Computed properties of Zr3Li3Cu2 (P-62m)

This crystal was modelled from Zr3Au3Cu2 (P-62m) by replacing Au by Li.

Method
PBEsol: plane-wave DFT, gave the structure
HSE06: hybrid DFT, relaxed for itself
PET-OMAD-S: machine-learned potential, relaxed for itself
r2SCAN: meta-GGA DFT, relaxed for itself

Computing times, on virtual CPUs of a shared Intel Xeon server
Method | k-points | One run
PBEsol | 7×7×11 | 58 s on 1 CPU
r2SCAN | 7×7×11 | 61 s on 1 CPU
HSEsol | 6×6×9 | 1.8 min on 6 CPUs
HSE06 | 6×6×9 | 1.8 min on 6 CPUs
PET-OMAD-S | n/a | under 1 s on 1 CPU
One run is the wall time to compute the 8-atom cell from scratch, at fixed geometry with those k-points, plus any analysis of its bands, orbitals and charges, which differs between methods.

The cell's proportions changed by 32% as it relaxed. PBEsol: This metal's phonons change too much with the k-mesh or smearing to give. HSE06 tends to make a metal's bands too wide and its moments too large, so a GGA is often nearer to measurement. The density of states is a broadened average over interpolated bands, and can be 20% or more from the value at the Fermi level itself.

Structure
The crystal is hexagonal, P-62m (No. 189), with a = 7.593 Å, c = 2.894 Å. Its sites are Cu 2d (1/3, 2/3, 1/2); Zr 3f (0, 0.4305, 0); Li 3g (0, 0.7853, 1/2).

Properties
Property | Method and value
Formation energy (eV/atom) | PBEsol gives 0.135, HSE06 gives 0.186, PET-OMAD-S gives 0.095, r2SCAN gives 0.146
Volume per atom (Å³) | PBEsol gives 18.06, HSE06 gives 18.68, PET-OMAD-S gives 18.08, r2SCAN gives 18.61
Density of states at E_F (states/eV per atom) | PBEsol gives 0.87, HSE06 gives 0.58, r2SCAN gives 0.81

It has no band gap in PBEsol, and the states at the Fermi level are mainly Zr d. It has none in HSEsol or HSE06 either.

Stability
At 0 K, PBEsol finds an imaginary vibration in a supercell of 128 atoms, which may only come from too few k-points. In PBEsol it is unstable against its elements.